Crystal record: RbKCl2 (Fm-3m)

The starting structure is a calculated one from the Alexandria database (agm001089290).

How was it computed?
Our DFT code relaxed the cell in HSE06, with our DFT code's soft PAW datasets, plane waves to 420 eV, Gaussian smearing of 0.02 eV. That geometry also served for RPA@r2SCAN (VASP). A copy was also relaxed with r2SCAN (our DFT code) and AFQMC (our DFT code).

Computing times, on virtual CPUs of a shared AMD EPYC server
Method | k-points | One run
HSE06 (our DFT code) | 6×6×6 | 26 s on 2 CPUs
HSE06 (VASP) | 4×4×4 | not given
r2SCAN (our DFT code) | 6×6×6 | 15 s on 1 CPU
TPSS (Quantum ESPRESSO) | 6×6×6 | not given
revPBE0 (VASP) | 4×4×4 | not given
RPA@r2SCAN (VASP) | n/a | not given
HSE06+BSE (VASP) | 6×6×6 | not given
One run is the wall time to compute the 4-atom cell from scratch, at fixed geometry with those k-points, plus any analysis of its bands, orbitals and charges, which differs between methods. Semilocal runs correct the energies, forces and stresses of HSE06 (VASP) and revPBE0 (VASP) for a coarse k-mesh, and a single run's time leaves them out. The time of a method with +BSE in its name includes its semilocal bands and screening, but not the run whose gap it borrows. The RPA's time for a cell covers about twenty starts of its program, on the primitive cell and several k-meshes, which count as one run.

The RPA's numerical error is about 5 meV per atom in a crystal with a clear gap and 15 in one without, or at times three times that, so it doesn't resolve smaller differences.

Where are the atoms?
The crystal is cubic, Fm-3m (No. 225), with a = 7.792 Å. Its sites are Cl 8c (1/4, 1/4, 1/4); K 4b (0, 0, 1/2); Rb 4a (0, 0, 0).

What does the calculation predict?
Property | Method and value
Band gap (eV) | HSE06 gives 6.18, r2SCAN gives 5.75
Formation energy (eV/atom) | HSE06 gives −2.008, r2SCAN gives −2.191, RPA@r2SCAN gives −2.197
Volume per atom (Å³) | HSE06 gives 29.56, r2SCAN gives 28.73, AFQMC gives 27.78
Bulk modulus (GPa) | AFQMC gives 24
Harmonic-mean electron mass (m_e) | r2SCAN gives 0.390
Harmonic-mean hole mass (m_e) | r2SCAN gives 1.47
Highest TO phonon at Γ (cm⁻¹) | HSE06 gives 127, r2SCAN gives 137

In HSE06 the gap is indirect; the valence edge is mainly Cl p; the conduction edge is mainly Cl s, K s and Rb s. Local-orbital LDA in the program SIESTA disagrees on the volume per atom, giving 25.15 Å³. LDA in the program GPAW disagrees on the volume per atom, giving 25.67 Å³. Excitons were added by the Bethe-Salpeter equation (HSE06+BSE, in VASP), on PBEsol bands moved rigidly to the gap of HSE06. In tests, such excitons' binding energies lay up to 35% above those of published calculations. The ions are held still. In a polar crystal their screening weakens the real binding, at times severalfold if it is well under 1 eV. The equation's k-mesh and limited bands can put its refractive index 5% off, or 10% near the absorption edge. HSE06's gap is often 1 to 3 eV too narrow in a wide-gap crystal, and about 1 eV in a thin film, which puts the excitons too low by as much, and an index up to 15% too high. In HSE06+BSE, the lowest direct exciton's binding energy is 0.81 eV, the lowest bright exciton's energy is 5.51 eV and the mean refractive index at 589 nm is 1.76. The binding energy counts from the smallest direct gap, and that exciton is bright. The cohesive energies that follow leave out zero-point motion and spin-orbit coupling. Auxiliary-field quantum Monte Carlo (AFQMC, in our DFT code with VASP) gives a cohesive energy of 3.31 ± 0.06 eV/atom at AFQMC's own volume, while PBEsol gives 3.18, r2SCAN gives 3.24, Hartree-Fock gives 2.43 and the RPA on Hartree-Fock's orbitals gives 3.16. AFQMC's volume is from its energies at three volumes, and by tests on known crystals is good to about 2%, and its bulk modulus to about 11%.

What is known of its stability?
At 0 K, HSE06 finds no imaginary vibration at the zone centre.